Relaxed structures: ScPdGa

Films of ScPdGa with (11-20) faces were cut to different thicknesses. Each has the bulk's composition, and bare surfaces. The in-plane lattice was held at the bulk's, and all atoms relaxed.

The (11-20) surface of ScPdGa (P-6m2), 6.5 Å film, relaxed in r2SCAN:
9
Lattice="3.154 0 0 0 7.5633 0 0 0 17.3519" pbc="T T F"
Ga 1.577 6.24 6.285
Pd 1.577 1.202 6.623
Sc 0 3.754 6.669
Sc 0 0.065 8.676
Ga 1.577 2.601 8.676
Pd 1.577 5.195 8.676
Pd 1.577 1.202 10.729
Sc 0 3.754 10.683
Ga 1.577 6.24 11.067

The (11-20) surface of ScPdGa (P-6m2), 6.5 Å film, relaxed in PBEsol:
9
Lattice="3.089 0 0 0 7.5377 0 0 0 17.3519" pbc="T T F"
Ga 1.544 6.231 6.285
Pd 1.544 1.208 6.632
Sc 0 3.745 6.653
Sc 0 0.03 8.676
Ga 1.544 2.591 8.676
Pd 1.544 5.163 8.676
Pd 1.544 1.208 10.72
Sc 0 3.745 10.698
Ga 1.544 6.231 11.067

The (11-20) surface of ScPdGa (P-6m2), 8.7 Å film, relaxed in r2SCAN:
12
Lattice="3.154 0 0 0 7.5633 0 0 0 19.5278" pbc="T T F"
Ga 1.577 6.235 6.304
Pd 1.577 1.231 6.627
Sc 0 3.755 6.7
Sc 0 0.037 8.571
Ga 1.577 2.566 8.747
Pd 1.577 5.085 8.657
Ga 1.577 6.348 10.78
Pd 1.577 1.304 10.871
Sc 0 3.818 10.957
Sc 0 7.536 12.828
Pd 1.577 5.012 12.9
Ga 1.577 2.453 13.224

The (11-20) surface of ScPdGa (P-6m2), 8.7 Å film, relaxed in PBEsol:
12
Lattice="3.089 0 0 0 7.5377 0 0 0 19.5278" pbc="T T F"
Ga 1.544 6.227 6.309
Pd 1.544 1.231 6.636
Sc 0 3.733 6.7
Sc 0 0.031 8.588
Pd 1.544 5.067 8.651
Ga 1.544 2.556 8.754
Ga 1.544 6.325 10.774
Pd 1.544 1.298 10.877
Sc 0 3.8 10.94
Sc 0 7.502 12.827
Pd 1.544 5 12.892
Ga 1.544 2.458 13.219

The (11-20) surface of ScPdGa (P-6m2), 10.9 Å film, relaxed in r2SCAN:
15
Lattice="3.154 0 0 0 7.5633 0 0 0 21.7037" pbc="T T F"
Ga 1.577 6.215 6.299
Pd 1.577 1.208 6.604
Sc 0 3.723 6.664
Sc 0 0.029 8.608
Ga 1.577 2.555 8.717
Pd 1.577 5.106 8.67
Pd 1.577 1.291 10.852
Sc 0 3.835 10.852
Ga 1.577 6.365 10.852
Ga 1.577 2.555 12.987
Pd 1.577 5.106 13.034
Sc 0 0.029 13.096
Sc 0 3.723 15.039
Pd 1.577 1.208 15.1
Ga 1.577 6.215 15.405

The (11-20) surface of ScPdGa (P-6m2), 10.9 Å film, relaxed in PBEsol:
15
Lattice="3.089 0 0 0 7.5377 0 0 0 21.7037" pbc="T T F"
Ga 1.544 6.209 6.294
Pd 1.544 1.21 6.616
Sc 0 3.704 6.667
Sc 0 0.017 8.621
Ga 1.544 2.547 8.729
Pd 1.544 5.092 8.661
Pd 1.544 1.277 10.852
Sc 0 3.828 10.852
Ga 1.544 6.335 10.852
Ga 1.544 2.547 12.975
Pd 1.544 5.092 13.042
Sc 0 0.017 13.083
Sc 0 3.704 15.037
Pd 1.544 1.21 15.088
Ga 1.544 6.209 15.41

The (11-20) surface of ScPdGa (P-6m2), 13.1 Å film, relaxed in r2SCAN:
18
Lattice="3.154 0 0 0 7.5633 0 0 0 23.8797" pbc="T T F"
Ga 1.577 6.215 6.284
Pd 1.577 1.205 6.612
Sc 0 3.732 6.685
Sc 0 0.019 8.595
Ga 1.577 2.544 8.73
Pd 1.577 5.09 8.65
Ga 1.577 6.34 10.835
Pd 1.577 1.282 10.869
Sc 0 3.827 10.875
Sc 0 0.045 13.004
Ga 1.577 2.558 13.045
Pd 1.577 5.063 13.011
Pd 1.577 1.308 15.23
Ga 1.577 6.326 15.15
Sc 0 3.801 15.285
Sc 0 7.514 17.195
Pd 1.577 4.986 17.268
Ga 1.577 2.434 17.596

The (11-20) surface of ScPdGa (P-6m2), 13.1 Å film, relaxed in PBEsol:
18
Lattice="3.089 0 0 0 7.5377 0 0 0 23.8797" pbc="T T F"
Ga 1.544 6.202 6.298
Pd 1.544 1.203 6.628
Sc 0 3.708 6.683
Sc 0 0.01 8.617
Ga 1.544 2.538 8.739
Pd 1.544 5.076 8.658
Ga 1.544 6.319 10.845
Pd 1.544 1.277 10.869
Sc 0 3.818 10.871
Sc 0 0.049 13.009
Ga 1.544 2.55 13.035
Pd 1.544 5.046 13.011
Ga 1.544 6.307 15.141
Pd 1.544 1.307 15.222
Sc 0 3.778 15.263
Sc 0 7.476 17.197
Pd 1.544 4.972 17.252
Ga 1.544 2.433 17.582
